Crystal record: Ag2ZnI4 (Aem2)

Ag2ZnI4 was modelled from Ag2ZnCl4 (I-4) by rearranging the Zn and Ag atoms into a pattern of space group Aem2, then replacing Cl by I.

VASP relaxed the cell in PBEsol, with PBE PAW potentials (Zn, Ag, I), a 520 eV cutoff, Gaussian smearing of 0.02 eV. That geometry also served for the hybrid HSE06 (VASP). A copy was also relaxed with the machine-learned potential PET-MAD-S 1.6.

Computing times, on virtual CPUs of a shared AMD EPYC server
Method | k-points | One run
PBEsol (VASP) | 4×4×3 | 4.1 min on 6 CPUs
r2SCAN (VASP) | 4×4×3 | 9.6 min on 8 CPUs
TASK (VASP) | 4×4×3 | 6.3 min on 6 CPUs
r2SCAN50 (VASP) | 2×2×2 | 5.2 min on 16 CPUs
HSE06 (VASP) | 2×2×2 | 4.9 min on 16 CPUs
PET-MAD-S 1.6 | n/a | under 1 s on 1 CPU
One run is the wall time to compute the 14-atom cell from scratch, at fixed geometry with those k-points, plus any analysis of its bands, orbitals and charges, which differs between methods.

Spin-orbit coupling is left out of the properties listed below, though the crystal holds I. The formation energy's elemental references include the I2 molecule.

The crystal is orthorhombic (Aem2). Its primitive cell in extended XYZ format, in Å:
14
Lattice="-3.0545 3.0545 6.2835 3.0545 -3.0545 6.2835 6.1608 6.1608 0" pbc="T T T"
I 1.492 -1.299 7.756
I 1.562 4.88 8.07
I 1.468 1.51 10.966
I 4.651 4.693 4.682
I 4.335 1.545 8.07
I 4.405 7.723 7.756
I 1.246 1.731 4.682
I 4.429 4.915 10.966
Zn -0.132 0.132 6.165
Zn 2.923 -2.923 6.165
Ag 6.003 0.158 6.366
Ag 2.948 3.212 6.366
Ag 2.927 0.136 3.122
Ag 6.025 3.234 9.405

Band gap (eV): PBEsol gives 1.31, HSE06 gives 2.47
Formation energy (eV/atom): PBEsol gives −0.514, PET-MAD-S 1.6 gives −0.590
Volume per atom (Å³): PBEsol gives 33.78, PET-MAD-S 1.6 gives 35.83
Bulk modulus (GPa): PET-MAD-S 1.6 gives 16

In PBEsol the gap is nearly direct; the valence edge is mainly I p and Ag d; the conduction edge is mainly Zn s and I s. r2SCAN50 typically makes a semiconductor's gap 2.2 eV too wide. The hybrid r2SCAN50 in the program VASP disagrees on the band gap, giving 5.02 eV.

At 0 K, PET-MAD-S 1.6 finds no imaginary vibration at the zone centre.